Computed properties of MnCo3 (Pmm2)

MnCo3 was built from FeCo3 (Pmm2; itself made from Co by substitution) by replacing Fe by Mn.

How was it computed?
The DFT code relaxed the cell in PBE, with the DFT code's soft PAW datasets, plane waves to 420 eV, Gaussian smearing of 0.1 eV. A copy was also relaxed with the machine-learned potential PET-OMat-S.

Computing times, on virtual CPUs of a shared Intel Xeon (Granite Rapids) server
Method | k-points | One run
PBE | 14×9×8 | 70 s on 8 CPUs
PET-OMat-S | n/a | under 1 s on 1 CPU
One run is the wall time to compute the 4-atom cell from scratch, at fixed geometry with those k-points, plus any analysis of its bands, orbitals and charges, which differs between methods.

The formation energy's elemental references include antiferromagnetic fcc Mn. Bulk MnCo3 (MnCo3) was computed with parallel spins. At its relaxed geometry under PBE, the lower of two antiparallel starts ends within 15 meV per magnetic atom, so the true order is left open.

Where are the atoms?
The crystal is orthorhombic (Pmm2). Its primitive cell in extended XYZ format, in Å:
4
Lattice="2.4834 0 0 0 3.9702 0 0 0 4.3233" pbc="T T T"
Mn 1.242 1.985 3.61
Co 1.242 0 0.713
Co 0 1.985 1.451
Co 0 0 2.873

What does the calculation predict?
Property | Method and value
Formation energy (eV/atom) | PET-OMat-S gives 0.042
Volume per atom (Å³) | PET-OMat-S gives 10.79
Bulk modulus (GPa) | PET-OMat-S gives 144

The force field MEAM disagrees on the bulk modulus, giving 188 GPa.

What is known of its stability?
At 0 K, PET-OMat-S finds no imaginary vibration in a supercell of 64 atoms. In PBE it is unstable against its elements.